Crystal record: Ti2NbP (Cmcm)

This crystal was derived from Ti2TaP (Cmcm) by replacing Ta by Nb.

How was it computed?
r2SCAN: meta-GGA DFT, gave the structure
HSE06: hybrid DFT, relaxed for itself
PBEsol: plane-wave DFT, relaxed for itself

Computing times, on virtual CPUs of a shared AMD EPYC server
Method | k-points | One run
r2SCAN | 12×12×5 | 86 s on 1 CPU
PBEsol | 12×12×5 | 50 s on 1 CPU
r2SCAN+D3(BJ) | 12×12×5 | 42 s on 1 CPU
HSE06 | 10×10×4 | 58 s on 6 CPUs
PBEsol+DMFT (w2dynamics) | 10×10×4 | not given
One run is the wall time to compute the 8-atom cell from scratch, at fixed geometry with those k-points, plus any analysis of its bands, orbitals and charges, which differs between methods. DMFT's k-points and times are for primitive cells, which can have fewer atoms, and one run covers its bands and all the iterations of its loop.

The formation energy's elemental references include orthorhombic P. HSE06 tends to make a metal's bands too wide and its moments too large, so a GGA is often nearer to measurement. The density of states is a broadened average over interpolated bands, and can be 20% or more from the value at the Fermi level itself.

Where are the atoms?
The crystal is orthorhombic (Cmcm). Its primitive cell in POSCAR format:
Ti2NbP
1.0
1.7174 -4.7302 0
1.7174 4.7302 0
0 0 7.6615
P Ti Nb
2 4 2
Direct
0.2649 0.7351 0.25
0.7351 0.2649 0.75
0.8604 0.1396 0.0467
0.1396 0.8604 0.9533
0.1396 0.8604 0.5467
0.8604 0.1396 0.4533
0.5531 0.4469 0.25
0.4469 0.5531 0.75

What does the calculation predict?
Property | Method and value
Formation energy (eV/atom) | r2SCAN gives −0.896, HSE06 gives −0.935, PBEsol gives −0.890
Volume per atom (Å³) | r2SCAN gives 15.56, HSE06 gives 15.34, PBEsol gives 15.16
Bulk modulus (GPa) | r2SCAN gives 173, HSE06 gives 184, PBEsol gives 178
Density of states within 0.4 eV of E_F (states/eV per atom) | r2SCAN gives 0.66, HSE06 gives 0.51, PBEsol gives 0.71
Shear modulus (GPa) | r2SCAN gives 91, HSE06 gives 99, PBEsol gives 92
Debye temperature from elasticity (K) | r2SCAN gives 525, HSE06 gives 544, PBEsol gives 523

It has no band gap in r2SCAN, and the states at the Fermi level are mainly Ti d and Nb d. It has none in HSE06 either. Dynamical mean-field theory (PBEsol+DMFT in w2dynamics; U = 3 eV and J = 0.48 eV on Nb d; U = 3.7 eV and J = 0.57 eV on Ti d; a static U of 2 eV on P p) describes the paramagnet at 600 K. Such results depend on U and J, and some true Mott insulators stay metals. The paramagnet is a Fermi liquid. It has a mass enhancement of 1.2 and no large unscreened d moment.

What is known of its stability?
At 0 K, PBEsol finds no imaginary vibration at the zone centre.